Relaxed structures: NpFe2Si2

Films of NpFe2Si2 with (100) faces were cut to different thicknesses. Each has the bulk's composition, and bare surfaces. The in-plane lattice was held at the bulk's, and all atoms relaxed.

NpFe2Si2 (I4/mmm), spin-polarized, relaxed in PBEsol:
{"group": "I4/mmm", "cell": {"a": 3.907, "c": 9.283}, "sites": [["Fe", "4d", 0, 0.5, 0.25], ["Np", "2a", 0, 0, 0], ["Si", "4e", 0, 0, 0.3696]]}

NpFe2Si2 (I4/mmm), spin-polarized, relaxed in LDA:
{"group": "I4/mmm", "cell": {"a": 3.872, "c": 9.206}, "sites": [["Fe", "4d", 0, 0.5, 0.25], ["Np", "2a", 0, 0, 0], ["Si", "4e", 0, 0, 0.3691]]}

NpFe2Si2 (I4/mmm), spin-polarized, relaxed in r2SCAN (doubtful):
{"group": "I4/mmm", "cell": {"a": 3.854, "c": 10.691}, "sites": [["Fe", "4d", 0, 0.5, 0.25], ["Np", "2a", 0, 0, 0], ["Si", "4e", 0, 0, 0.384]]}

The (100) surface of NpFe2Si2 (I4/mmm), 3.9 Å film, spin-polarized, relaxed in PBEsol:
10
Lattice="9.2833 0 0 0 3.9066 0 0 0 14.9533" pbc="T T F"
Si 1.26 1.953 5.947
Si 8.023 1.953 5.947
Fe 1.916 0 6.924
Fe 7.368 0 6.924
Np 4.642 1.953 7.313
Np 0 0 7.64
Fe 2.726 1.953 8.029
Fe 6.557 1.953 8.029
Si 3.381 0 9.006
Si 5.902 0 9.006

The (100) surface of NpFe2Si2 (I4/mmm), 3.9 Å film, spin-polarized, relaxed in LDA:
10
Lattice="9.206 0 0 0 3.8717 0 0 0 14.9533" pbc="T T F"
Si 1.252 1.936 5.951
Si 7.954 1.936 5.951
Fe 1.886 0 6.929
Fe 7.32 0 6.929
Np 4.603 1.936 7.301
Np 0 0 7.652
Fe 2.717 1.936 8.024
Fe 6.489 1.936 8.024
Si 3.351 0 9.002
Si 5.855 0 9.002

The (100) surface of NpFe2Si2 (I4/mmm), 7.8 Å film, spin-polarized, relaxed in PBEsol (doubtful):
20
Lattice="9.2833 0 0 0 3.9066 0 0 0 18.8599" pbc="T T F"
Si 1.312 1.953 6.315
Si 7.971 1.953 6.315
Np 4.642 1.953 6.707
Fe 2.389 0 6.754
Fe 6.894 0 6.754
Np 0 0 8.124
Fe 2.433 1.953 8.373
Fe 6.85 1.953 8.373
Si 3.497 0 8.708
Si 5.787 0 8.708
Si 1.145 1.953 10.151
Si 8.138 1.953 10.151
Fe 2.209 0 10.487
Fe 7.075 0 10.487
Np 4.642 1.953 10.736
Fe 2.253 1.953 12.106
Fe 7.031 1.953 12.106
Np 0 0 12.152
Si 3.33 0 12.545
Si 5.954 0 12.545

The (100) surface of NpFe2Si2 (I4/mmm), 7.8 Å film, spin-polarized, relaxed in LDA (doubtful):
20
Lattice="9.206 0 0 0 3.8717 0 0 0 18.8599" pbc="T T F"
Si 1.407 1.936 6.36
Si 7.799 1.936 6.36
Np 4.603 1.936 6.644
Fe 2.584 0 6.679
Fe 6.622 0 6.679
Np 0 0 8.13
Fe 2.415 1.936 8.407
Fe 6.791 1.936 8.407
Si 3.455 0 8.701
Si 5.751 0 8.701
Si 1.148 1.936 10.159
Si 8.058 1.936 10.159
Fe 2.188 0 10.453
Fe 7.018 0 10.453
Np 4.603 1.936 10.73
Np 0 0 12.216
Fe 2.019 1.936 12.181
Fe 7.187 1.936 12.181
Si 3.196 0 12.5
Si 6.01 0 12.5
